Relaxed structures: Mg3ZrIr4

One point defect at a time was put into Mg3ZrIr4: Mg vacancy; Zr vacancy; Ir-on-Zr antisite. The perfect cell has 32 atoms. Its lattice was held, and the atoms relaxed.

Mg3ZrIr4 (Im-3m), relaxed in PBEsol (GPAW):
{"group": "Im-3m", "cell": {"a": 6.254}, "sites": [["Ir", "8c", 0.25, 0.25, 0.25], ["Mg", "6b", 0, 0, 0.5], ["Zr", "2a", 0, 0, 0]]}

A neutral Mg vacancy in Mg3ZrIr4 (Im-3m), 32-atom cell, relaxed in r2SCAN (VASP):
{"group": "I4/mmm", "cell": {"a": 8.883, "c": 12.562}, "sites": [["Ir", "16n", 0, 0.2476, 0.1217], ["Ir", "16n", 0, 0.2481, 0.3747], ["Mg", "2b", 0, 0, 0.5], ["Mg", "4d", 0, 0.5, 0.25], ["Mg", "8f", 0.25, 0.25, 0.25], ["Mg", "8h", 0.2499, 0.2499, 0], ["Zr", "4c", 0, 0.5, 0], ["Zr", "4e", 0, 0, 0.2443]]}

A neutral Mg vacancy in Mg3ZrIr4 (Im-3m), 32-atom cell, relaxed in PBEsol (GPAW):
{"group": "I4/mmm", "cell": {"a": 8.845, "c": 12.508}, "sites": [["Ir", "16n", 0, 0.2461, 0.1209], ["Ir", "16n", 0, 0.2482, 0.3747], ["Mg", "2b", 0, 0, 0.5], ["Mg", "4d", 0, 0.5, 0.25], ["Mg", "8f", 0.25, 0.25, 0.25], ["Mg", "8h", 0.2496, 0.2496, 0.5], ["Zr", "4c", 0, 0.5, 0], ["Zr", "4e", 0, 0, 0.2449]]}

A neutral Zr vacancy in Mg3ZrIr4 (Im-3m), 32-atom cell, relaxed in r2SCAN (VASP):
{"group": "Fm-3m", "cell": {"a": 12.562}, "sites": [["Ir", "32f", 0.1224, 0.1224, 0.1224], ["Ir", "32f", 0.1239, 0.1239, 0.3761], ["Mg", "24d", 0, 0.25, 0.25], ["Mg", "24e", 0, 0, 0.2465], ["Zr", "4b", 0, 0, 0.5], ["Zr", "8c", 0.25, 0.25, 0.25]]}

A neutral Zr vacancy in Mg3ZrIr4 (Im-3m), 32-atom cell, relaxed in PBEsol (GPAW):
{"group": "Fm-3m", "cell": {"a": 12.508}, "sites": [["Ir", "32f", 0.1221, 0.1221, 0.1221], ["Ir", "32f", 0.124, 0.124, 0.376], ["Mg", "24d", 0, 0.25, 0.25], ["Mg", "24e", 0, 0, 0.2469], ["Zr", "4b", 0, 0, 0.5], ["Zr", "8c", 0.25, 0.25, 0.25]]}

A neutral Ir-on-Zr antisite in Mg3ZrIr4 (Im-3m), 32-atom cell, relaxed in r2SCAN (VASP):
{"group": "Fm-3m", "cell": {"a": 12.562}, "sites": [["Ir", "4a", 0, 0, 0], ["Ir", "32f", 0.1233, 0.1233, 0.1233], ["Ir", "32f", 0.1252, 0.1252, 0.3748], ["Mg", "24d", 0, 0.25, 0.25], ["Mg", "24e", 0, 0, 0.2479], ["Zr", "4b", 0, 0, 0.5], ["Zr", "8c", 0.25, 0.25, 0.25]]}

A neutral Ir-on-Zr antisite in Mg3ZrIr4 (Im-3m), 32-atom cell, relaxed in PBEsol (GPAW):
{"group": "Fm-3m", "cell": {"a": 12.508}, "sites": [["Ir", "4a", 0, 0, 0], ["Ir", "32f", 0.1231, 0.1231, 0.1231], ["Ir", "32f", 0.1253, 0.1253, 0.3747], ["Mg", "24d", 0, 0.25, 0.25], ["Mg", "24e", 0, 0, 0.2483], ["Zr", "4b", 0, 0, 0.5], ["Zr", "8c", 0.25, 0.25, 0.25]]}
